Relaxed structures: TaAsSe

In TaAsSe, every Se atom was replaced by S or Te. Each began in the structure of TaAsSe, and the atoms and the lattice relaxed within its symmetry.

TaAsSe (P4/nmm), unstable to distortion according to a learned potential, relaxed in r2SCAN (VASP):
{"group": "P4/nmm", "origin": 2, "cell": {"a": 3.886, "c": 7.408}, "sites": [["As", "2a", 0.25, 0.75, 0], ["Se", "2c", 0.25, 0.25, 0.3751], ["Ta", "2c", 0.25, 0.25, 0.7547]]}

TaAsS (P4/nmm), unstable to distortion according to a learned potential, relaxed in PBEsol (VASP):
{"group": "P4/nmm", "origin": 2, "cell": {"a": 3.722, "c": 7.204}, "sites": [["As", "2a", 0.25, 0.75, 0], ["S", "2c", 0.25, 0.25, 0.3762], ["Ta", "2c", 0.25, 0.25, 0.7338]]}

TaAsTe (P4/nmm), unstable to distortion according to a learned potential, relaxed in PBEsol (VASP):
{"group": "P4/nmm", "origin": 2, "cell": {"a": 3.698, "c": 9.477}, "sites": [["As", "2a", 0.25, 0.75, 0], ["Ta", "2c", 0.25, 0.25, 0.7997], ["Te", "2c", 0.25, 0.25, 0.3442]]}

TaAsTe (P4/nmm), held on the lattice of TaAsSe, relaxed in r2SCAN (VASP):
{"group": "P4/nmm", "origin": 2, "cell": {"a": 3.887, "c": 7.408}, "sites": [["As", "2a", 0.25, 0.75, 0], ["Ta", "2c", 0.25, 0.25, 0.7628], ["Te", "2c", 0.25, 0.25, 0.3708]]}

TaAsTe (P4/nmm), held on the lattice of TaAsSe, relaxed in PBEsol (VASP):
{"group": "P4/nmm", "origin": 2, "cell": {"a": 3.81, "c": 7.458}, "sites": [["As", "2a", 0.25, 0.75, 0], ["Ta", "2c", 0.25, 0.25, 0.7611], ["Te", "2c", 0.25, 0.25, 0.3712]]}
